HfNbVTe6 (P3m1)

This crystal was built from HfTiVSe6 (P3m1; itself made from HfSe2 by substitution) by replacing Se by Te, then replacing Ti by Nb.

Structure relaxed by rev-vdW-DF2 in the program VASP. Also run on that structure: the hybrid HSE06 (VASP) and MS-PBEl (VASP). Relaxed separately: r2SCAN+rVV10 (VASP).

Computing times, on virtual CPUs of a shared AMD EPYC server
Method | k-points | One run
rev-vdW-DF2 (VASP) | 11×11×2 | not given
r2SCAN+rVV10 (VASP) | 11×11×2 | not given
MS-PBEl (VASP) | 11×11×2 | not given
HSE06 (VASP) | 6×6×1 | not given
PBEsol+DMFT (w2dynamics) | 10×10×2 | 18 min on 8 CPUs
One run is the wall time to compute the 9-atom cell from scratch, at fixed geometry with those k-points, plus any analysis of its bands, orbitals and charges, which differs between methods. DMFT's k-points and times are for primitive cells, which can have fewer atoms, and one run covers its bands and all the iterations of its loop.

A machine-learned potential finds that this structure, once disturbed, distorts and gains at least 6 meV per atom. MS-PBEl is a meta-GGA “made simple”, meant for molecules on metals. The density of states is a broadened average over interpolated bands, and can be 20% or more from the value at the Fermi level itself. The spins were started parallel, and another order may lie lower.

The crystal is trigonal (P3m1). Its primitive cell in POSCAR format:
HfNbVTe6
1.0
-1.8794 3.2552 0
-1.8794 -3.2552 0
0 0 19.7888
Nb V Te Hf
1 1 6 1
Direct
0 0 0.6715
0 0 0.9982
0.6667 0.3333 0.2364
0.3333 0.6667 0.0809
0.6667 0.3333 0.5805
0.3333 0.6667 0.4242
0.6667 0.3333 0.9154
0.3333 0.6667 0.7624
0 0 0.3304

Property | Method and value
Formation energy (eV/atom) | rev-vdW-DF2 gives −0.496, r2SCAN+rVV10 gives −0.621
Spin moment per atom (μB) | rev-vdW-DF2 gives 0.14, HSE06 gives 0.24, r2SCAN+rVV10 gives 0.20, MS-PBEl gives 0.18
Volume per atom (Å³) | rev-vdW-DF2 gives 26.90, r2SCAN+rVV10 gives 27.81
Density of states at E_F (states/eV per atom) | rev-vdW-DF2 gives 0.66, r2SCAN+rVV10 gives 0.56, MS-PBEl gives 0.53

It has no band gap in rev-vdW-DF2, and the states at the Fermi level are mainly V d and Nb d. Dynamical mean-field theory (PBEsol+DMFT in w2dynamics; U = 3 eV and J = 0.48 eV on Nb d; U = 4.9 eV and J = 0.64 eV on V d; a static U of 2 eV on Te p) describes the paramagnet at 600 K. Such results depend on U and J, and some true Mott insulators stay metals. The paramagnet is a metal whose quasiparticles are damped, so its mass enhancement is rough. It has a mass enhancement of 1.9 and unscreened d moments of up to 1.4 μB.